Relaxed structures: HgCl

Biaxial strain was applied to HgCl in the (100) plane. Positive strain is tensile. The atoms and the rest of the lattice relaxed, so that the only stress is the imposed one.

HgCl (I4/mmm), -2% biaxial strain in the (100) plane, relaxed in r2SCAN+D3(BJ) (VASP):
{"group": "Immm", "cell": {"a": 4.354, "b": 4.606, "c": 10.824}, "sites": [["Cl", "4i", 0, 0, 0.3434], ["Hg", "4i", 0, 0, 0.1182]]}

HgCl (I4/mmm), -2% biaxial strain in the (100) plane, relaxed in rev-vdW-DF2 (VASP):
{"group": "Immm", "cell": {"a": 4.372, "b": 4.619, "c": 10.86}, "sites": [["Cl", "4i", 0, 0, 0.3453], ["Hg", "4i", 0, 0, 0.1189]]}

HgCl (I4/mmm), -2% biaxial strain in the (100) plane, relaxed in LDA (CP2K):
{"group": "Immm", "cell": {"a": 4.19, "b": 4.433, "c": 10.734}, "sites": [["Cl", "4i", 0, 0, 0.3455], ["Hg", "4i", 0, 0, 0.1187]]}

HgCl (I4/mmm), -1% biaxial strain in the (100) plane, relaxed in r2SCAN+D3(BJ) (VASP):
{"group": "Immm", "cell": {"a": 4.398, "b": 4.524, "c": 10.934}, "sites": [["Cl", "4i", 0, 0, 0.3412], ["Hg", "4i", 0, 0, 0.1173]]}

HgCl (I4/mmm), -1% biaxial strain in the (100) plane, relaxed in rev-vdW-DF2 (VASP):
{"group": "Immm", "cell": {"a": 4.416, "b": 4.54, "c": 10.97}, "sites": [["Cl", "4i", 0, 0, 0.343], ["Hg", "4i", 0, 0, 0.118]]}

HgCl (I4/mmm), -1% biaxial strain in the (100) plane, relaxed in LDA (CP2K):
{"group": "Immm", "cell": {"a": 4.233, "b": 4.354, "c": 10.844}, "sites": [["Cl", "4i", 0, 0, 0.3432], ["Hg", "4i", 0, 0, 0.1178]]}

HgCl (I4/mmm), +1% biaxial strain in the (100) plane, relaxed in r2SCAN+D3(BJ) (VASP) (doubtful):
{"group": "Immm", "cell": {"a": 4.362, "b": 4.487, "c": 11.155}, "sites": [["Cl", "4i", 0, 0, 0.3367], ["Hg", "4i", 0, 0, 0.1155]]}

HgCl (I4/mmm), +1% biaxial strain in the (100) plane, relaxed in rev-vdW-DF2 (VASP):
{"group": "Immm", "cell": {"a": 4.384, "b": 4.506, "c": 11.192}, "sites": [["Cl", "4i", 0, 0, 0.3385], ["Hg", "4i", 0, 0, 0.1162]]}

HgCl (I4/mmm), +1% biaxial strain in the (100) plane, relaxed in LDA (CP2K):
{"group": "Immm", "cell": {"a": 4.2, "b": 4.319, "c": 11.063}, "sites": [["Cl", "4i", 0, 0, 0.3386], ["Hg", "4i", 0, 0, 0.116]]}

HgCl (I4/mmm), +2% biaxial strain in the (100) plane, relaxed in r2SCAN+D3(BJ) (VASP) (doubtful):
{"group": "Immm", "cell": {"a": 4.285, "b": 4.531, "c": 11.266}, "sites": [["Cl", "4i", 0, 0, 0.3345], ["Hg", "4i", 0, 0, 0.1147]]}

HgCl (I4/mmm), +2% biaxial strain in the (100) plane, relaxed in rev-vdW-DF2 (VASP):
{"group": "Immm", "cell": {"a": 4.309, "b": 4.55, "c": 11.303}, "sites": [["Cl", "4i", 0, 0, 0.3363], ["Hg", "4i", 0, 0, 0.1154]]}

HgCl (I4/mmm), +2% biaxial strain in the (100) plane, relaxed in LDA (CP2K):
{"group": "Immm", "cell": {"a": 4.124, "b": 4.361, "c": 11.172}, "sites": [["Cl", "4i", 0, 0, 0.3364], ["Hg", "4i", 0, 0, 0.1151]]}

HgCl (I4/mmm), +2% biaxial strain in the (100) plane, other dimensions held, relaxed in r2SCAN+D3(BJ) (VASP):
{"group": "Immm", "cell": {"a": 4.443, "b": 4.531, "c": 11.266}, "sites": [["Cl", "4i", 0, 0, 0.3337], ["Hg", "4i", 0, 0, 0.1148]]}

HgCl (I4/mmm), +2% biaxial strain in the (100) plane, other dimensions held, relaxed in rev-vdW-DF2 (VASP):
{"group": "Immm", "cell": {"a": 4.461, "b": 4.55, "c": 11.303}, "sites": [["Cl", "4i", 0, 0, 0.3355], ["Hg", "4i", 0, 0, 0.1156]]}

HgCl (I4/mmm), +2% biaxial strain in the (100) plane, other dimensions held, relaxed in LDA (CP2K):
{"group": "Immm", "cell": {"a": 4.276, "b": 4.361, "c": 11.172}, "sites": [["Cl", "4i", 0, 0, 0.3357], ["Hg", "4i", 0, 0, 0.1153]]}
